Monoclinic MgSnGe2As4 from first principles

MgSnGe2As4 was modelled from MgSnGe2N4 (Cm; itself made from SnGeN2 by substitution) by replacing N by As.

Method
The geometry is from r2SCAN (VASP, 520 eV cutoff) under symmetry constraints. Values from LDA (VASP) follow a separate relaxation.

Computing times, on virtual CPUs of a shared server
Method | k-points | One run
r2SCAN (VASP) | 6×6×7 | 3.8 min on 8 CPUs
LDA (VASP) | 6×6×7 | 3.3 min on 2 CPUs
r2SCAN+rVV10 (VASP) | 6×6×7 | 12 min on 2 CPUs
One run is the wall time to compute the 8-atom cell from scratch, at fixed geometry with those k-points, plus any analysis of its bands, orbitals and charges, which differs between methods.

The cell's proportions changed by 25% as it relaxed. The density of states is a broadened average over interpolated bands, and can be 20% or more from the value at the Fermi level itself. The orbitals' densities at the program's own Fermi level add up to more than the r2SCAN density of states. Two such values in three are over 10% too low, and some by half.

Structure
The crystal is monoclinic (Cm). Its primitive cell in POSCAR format:
MgSnGe2As4
1.0
5.8428 -3.0441 0.1039
5.8428 3.0441 0.1039
-3.4279 0 5.6036
As Mg Ge Sn
4 1 2 1
Direct
0.6193 0.6193 0.998
0.3815 0.3815 0.2681
0.006 0.5249 0.5865
0.5249 0.006 0.5865
0.8717 0.8717 0.3449
0.6083 0.6083 0.6211
0.394 0.394 0.9112
0.0944 0.0944 0.1839

Properties
Method | Formation energy (eV/atom) | Volume per atom (Å³) | Density of states at E_F (states/eV per atom)
r2SCAN | 0.097 | 25.19 | 0.09
LDA | 0.101 | 23.58 | 0.14

It has no band gap in r2SCAN. The machine-learned potential PET-MAD-S 1.6 has no result, as it relaxes the crystal to another structure.

Stability
In r2SCAN it is unstable against its elements.